Relaxed structures: In2Ga2S3Te

In In2Ga2S3Te, one S atom in 12 (site 1 of 3) was replaced by Br or I. All runs used one cell of 32 atoms, in which the atoms and the lattice relaxed.

In2Ga2S3Te (P3m1), relaxed in r2SCAN+D3(BJ):
{"group": "P3m1", "cell": {"a": 3.855, "c": 16.364}, "sites": [["Ga", "1a", 0, 0, 0.3285], ["Ga", "1c", "2/3", "1/3", 0.6779], ["In", "1a", 0, 0, 0.1684], ["In", "1c", "2/3", "1/3", 0.837], ["S", "1a", 0, 0, 0.9088], ["S", "1c", "2/3", "1/3", 0.0973], ["S", "1c", "2/3", "1/3", 0.3868], ["Te", "1a", 0, 0, 0.5952]]}

In2Ga2S3Te (P3m1), relaxed in rVV10:
{"group": "P3m1", "cell": {"a": 3.94, "c": 16.302}, "sites": [["Ga", "1a", 0, 0, 0.3298], ["Ga", "1c", "2/3", "1/3", 0.6767], ["In", "1a", 0, 0, 0.1661], ["In", "1c", "2/3", "1/3", 0.8395], ["S", "1a", 0, 0, 0.9123], ["S", "1c", "2/3", "1/3", 0.0943], ["S", "1c", "2/3", "1/3", 0.389], ["Te", "1a", 0, 0, 0.5923]]}

Br substituting for S (site 1 of 3) in In2Ga2S3Te (P3m1), 1 in 12, relaxed in r2SCAN+D3(BJ):
{"group": "P3m1", "cell": {"a": 7.749, "c": 16.355}, "sites": [["Br", "1a", 0, 0, 0.0893], ["Ga", "1a", 0, 0, 0.6743], ["Ga", "1c", "2/3", "1/3", 0.3305], ["Ga", "3d", 0.1662, 0.3324, 0.3359], ["Ga", "3d", 0.5005, 0.001, 0.6753], ["In", "1a", 0, 0, 0.8333], ["In", "1c", "2/3", "1/3", 0.17], ["In", "3d", 0.1791, 0.3582, 0.1755], ["In", "3d", 0.5004, 0.0008, 0.8347], ["S", "1a", 0, 0, 0.3895], ["S", "1c", "2/3", "1/3", 0.907], ["S", "3d", 0.1663, 0.3326, 0.9057], ["S", "3d", 0.5005, 0.0009, 0.0964], ["S", "3d", 0.5019, 0.0039, 0.3881], ["Te", "1c", "2/3", "1/3", 0.5924], ["Te", "3d", 0.167, 0.334, 0.593]]}

Br substituting for S (site 1 of 3) in In2Ga2S3Te (P3m1), 1 in 12, relaxed in rVV10:
{"group": "P3m1", "cell": {"a": 7.918, "c": 16.343}, "sites": [["Br", "1a", 0, 0, 0.0857], ["Ga", "1a", 0, 0, 0.6731], ["Ga", "1c", "2/3", "1/3", 0.3312], ["Ga", "3d", 0.1661, 0.3323, 0.3376], ["Ga", "3d", 0.5006, 0.0013, 0.6743], ["In", "1a", 0, 0, 0.8353], ["In", "1c", "2/3", "1/3", 0.1672], ["In", "3d", 0.1784, 0.3569, 0.1731], ["In", "3d", 0.5006, 0.0011, 0.837], ["S", "1a", 0, 0, 0.3927], ["S", "1c", "2/3", "1/3", 0.9105], ["S", "3d", 0.1663, 0.3326, 0.9086], ["S", "3d", 0.5007, 0.0014, 0.0932], ["S", "3d", 0.502, 0.004, 0.3908], ["Te", "1c", "2/3", "1/3", 0.5894], ["Te", "3d", 0.167, 0.334, 0.5903]]}

I substituting for S (site 1 of 3) in In2Ga2S3Te (P3m1), 1 in 12, relaxed in r2SCAN+D3(BJ):
{"group": "P3m1", "cell": {"a": 7.766, "c": 16.538}, "sites": [["Ga", "1a", 0, 0, 0.6721], ["Ga", "1c", "2/3", "1/3", 0.3333], ["Ga", "3d", "1/6", "1/3", 0.3388], ["Ga", "3d", 0.5008, 0.0016, 0.6733], ["I", "1a", 0, 0, 0.0803], ["In", "1a", 0, 0, 0.8293], ["In", "1c", "2/3", "1/3", 0.1742], ["In", "3d", 0.1799, 0.3597, 0.1802], ["In", "3d", 0.501, 0.0021, 0.8311], ["S", "1a", 0, 0, 0.3911], ["S", "1c", "2/3", "1/3", 0.9035], ["S", "3d", 0.1665, 0.3331, 0.9007], ["S", "3d", 0.5004, 0.0008, 0.1016], ["S", "3d", 0.5018, 0.0036, 0.3903], ["Te", "1c", "2/3", "1/3", 0.5912], ["Te", "3d", 0.1671, 0.3342, 0.5923]]}

I substituting for S (site 1 of 3) in In2Ga2S3Te (P3m1), 1 in 12, relaxed in rVV10:
{"group": "P3m1", "cell": {"a": 7.934, "c": 16.51}, "sites": [["Ga", "1a", 0, 0, 0.6706], ["Ga", "1c", "2/3", "1/3", 0.3337], ["Ga", "3d", 0.1669, 0.3338, 0.3401], ["Ga", "3d", 0.5009, 0.0019, 0.6727], ["I", "1a", 0, 0, 0.0779], ["In", "1a", 0, 0, 0.831], ["In", "1c", "2/3", "1/3", 0.1706], ["In", "3d", 0.18, 0.3601, 0.1776], ["In", "3d", 0.5012, 0.0025, 0.834], ["S", "1a", 0, 0, 0.3936], ["S", "1c", "2/3", "1/3", 0.9079], ["S", "3d", 0.1664, 0.3329, 0.904], ["S", "3d", 0.5005, 0.001, 0.0975], ["S", "3d", 0.5014, 0.0028, 0.393], ["Te", "1c", "2/3", "1/3", 0.5886], ["Te", "3d", 0.1674, 0.3347, 0.5898]]}
